Relaxed structures: Ge7C

The amount of B in Ge7C was varied, by putting it in place of one C atom in cells of 48 and 32 atoms. In each cell the atoms and the lattice relaxed.

B substituting for C in Ge7C (P-3m1), 16.7% B, relaxed in PBEsol (GPAW):
{"group": "P31m", "cell": {"a": 6.616, "c": 25.509}, "sites": [["B", "1a", 0, 0, 0.1645], ["C", "2b", "1/3", "2/3", 0.1655], ["C", "3c", 0, 0.3322, 0.8346], ["Ge", "1a", 0, 0, 0.0833], ["Ge", "1a", 0, 0, 0.5844], ["Ge", "1a", 0, 0, 0.6808], ["Ge", "2b", "1/3", "2/3", 0.0864], ["Ge", "2b", "1/3", "2/3", 0.5848], ["Ge", "2b", "1/3", "2/3", 0.681], ["Ge", "3c", 0, 0.3304, 0.3201], ["Ge", "3c", 0, 0.3321, 0.4162], ["Ge", "3c", 0, 0.3321, 0.9137], ["Ge", "3c", 0, 0.6613, 0.1866], ["Ge", "3c", 0, 0.6622, 0.2832], ["Ge", "3c", 0, 0.6645, 0.9517], ["Ge", "3c", 0, 0.6657, 0.0464], ["Ge", "3c", 0, 0.6658, 0.4529], ["Ge", "3c", 0, 0.6662, 0.5483], ["Ge", "3c", 0, 0.6668, 0.717], ["Ge", "3c", 0, 0.6675, 0.8132]]}

B substituting for C in Ge7C (P-3m1), 25% B, relaxed in PBEsol (GPAW):
32
Lattice="1.9131 -3.3136 0 1.9131 3.3136 0 0 0 50.9805" pbc="T T T"
Ge 0 0 1.144
Ge 1.913 1.105 2.199
B 1.913 1.105 4.279
Ge 0 0 4.755
Ge 0 0 7.229
Ge 1.913 -1.105 8.204
Ge 1.913 -1.105 10.659
Ge 0 0 11.59
Ge 0 0 14.028
Ge 1.913 1.105 14.954
Ge 1.913 1.105 17.41
Ge 0 0 18.325
Ge 0 0 20.781
C 1.913 -1.105 21.324
Ge 1.913 -1.105 23.342
Ge 0 0 24.298
Ge 0 0 26.718
Ge 1.913 1.105 27.671
C 1.913 1.105 29.691
Ge 0 0 30.23
Ge 0 0 32.687
Ge 1.913 -1.105 33.599
Ge 1.913 -1.105 36.055
Ge 0 0 36.977
Ge 0 0 39.413
Ge 1.913 1.105 40.336
Ge 1.913 1.105 42.791
Ge 0 0 43.706
Ge 0 0 46.164
C 1.913 -1.105 46.705
Ge 1.913 -1.105 48.723
Ge 0 0 49.701
